GaAl3As2N6 (P3m1)

This crystal was built from GaAl3B2N6 (P3m1; itself made from AlN by substitution) by replacing B by As.

Method
The geometry is from PBE (VASP, 520 eV cutoff) under symmetry constraints. Values from the machine-learned potential PET-MAD-S 1.6 follow a separate relaxation.

Computing times, on virtual CPUs of a shared server
Method | k-points | One run
PBE (VASP) | 11×11×2 | 2.4 min on 1 CPU
PET-MAD-S 1.6 | n/a | under 1 s on 1 CPU
One run is the wall time to compute the 12-atom cell from scratch, at fixed geometry with those k-points, plus any analysis of its bands, orbitals and charges, which differs between methods.

An atom moved by 1.2 Å as the cell relaxed, so its bonds may not be those that it was built with. A machine-learned potential finds that this structure, once disturbed, distorts and gains at least 56 meV per atom. The density of states is a broadened average over interpolated bands, and can be 20% or more from the value at the Fermi level itself. The orbitals' densities at the program's own Fermi level add up to more than the PBE density of states. Two such values in three are over 10% too low, and some by half.

Structure
The crystal is trigonal, P3m1 (No. 156), with a = 3.162 Å, c = 17.899 Å. Its sites are As 1c (2/3, 1/3, 0.1390), 1c (2/3, 1/3, 0.5036); N 1c (2/3, 1/3, 0.3175), 1b (1/3, 2/3, 0.0849), 1c (2/3, 1/3, 0.6679), 1b (1/3, 2/3, 0.4509), 1c (2/3, 1/3, 0.9479), 1b (1/3, 2/3, 0.8128); Al 1b (1/3, 2/3, 0.3340), 1c (2/3, 1/3, 0.8362), 1b (1/3, 2/3, 0.9716); Ga 1b (1/3, 2/3, 0.6938).

Stability
At 0 K, PET-MAD-S 1.6 finds a vibration that is very soft or unstable.

Properties
Formation energy (eV/atom): PBE gives −0.389, PET-MAD-S 1.6 gives −0.542
Volume per atom (Å³): PBE gives 12.91, PET-MAD-S 1.6 gives 12.52
Density of states within 0.4 eV of E_F (states/eV per atom): PBE gives 0.26

It has no band gap in PBE, and the states at the Fermi level are mainly N p.